Relaxed structures: In2Hf2O7

In In2Hf2O7, a fraction x of the Hf atoms was replaced by Si. Every composition used one cell of 11 atoms with 2 of these sites, and the atoms and the lattice relaxed.

In2HfSiO7 (Cm), relaxed in PBE (VASP):
{"group": "Cm", "cell": {"a": 6.648, "b": 8.956, "c": 5.271, "beta": 101.26}, "sites": [["Hf", "2a", 0.2576, 0, 0.4084], ["In", "4b", 0.0014, 0.3047, 0.9894], ["O", "2a", 0.0753, 0.5, 0.3381], ["O", "2a", 0.3919, 0, 0.782], ["O", "2a", 0.4784, 0.5, 0.4715], ["O", "4b", 0.2438, 0.1832, 0.1955], ["O", "4b", 0.2677, 0.3466, 0.7697], ["Si", "2a", 0.271, 0.5, 0.5908]]}
